Tetragonal Ba2Cu4Zn3Ga from first principles

Ba2Cu4Zn3Ga was derived from Ba2Au4Zn3Ga (P-4m2) by replacing Au by Cu.

We optimised the atoms and lattice with plane-wave r2SCAN in VASP, keeping the symmetry. For comparison we relaxed it with PBEsol (VASP) and the machine-learned potential SevenNet-0.

Computing times, on virtual CPUs of a shared Intel Xeon server
Method | k-points | One run
r2SCAN (VASP) | 6×6×3 | 3.6 min on 6 CPUs
PBEsol (VASP) | 6×6×3 | 2.8 min on 2 CPUs
mBEEF (VASP) | 6×6×3 | 8 min on 2 CPUs
SevenNet-0 | n/a | under 1 s on 1 CPU
One run is the wall time to compute the 10-atom cell from scratch, at fixed geometry with those k-points, plus any analysis of its bands, orbitals and charges, which differs between methods.

The density of states is a broadened average over interpolated bands, and can be 20% or more from the value at the Fermi level itself.

The crystal is tetragonal (P-4m2). Its primitive cell in POSCAR format:
Ba2Cu4Zn3Ga
1.0
-4.4965 0 0
0 -4.4965 0
0 0 10.0748
Zn Ga Ba Cu
3 1 2 4
Direct
0.5 0.5 0.5
0 0.5 0.8862
0.5 0 0.1138
0 0 0.5
0 0.5 0.2435
0.5 0 0.7565
0 0 0
0.5 0.5 0
0 0.5 0.6179
0.5 0 0.3821

Method | Formation energy (eV/atom) | Volume per atom (Å³) | Density of states at E_F (states/eV per atom)
r2SCAN | −0.116 | 20.37 | 0.44
PBEsol | −0.101 | 19.62 | 0.48
SevenNet-0 | −0.167 | 20.89 | n/a

It has no band gap in r2SCAN.

At 0 K, SevenNet-0 finds it unstable against strain.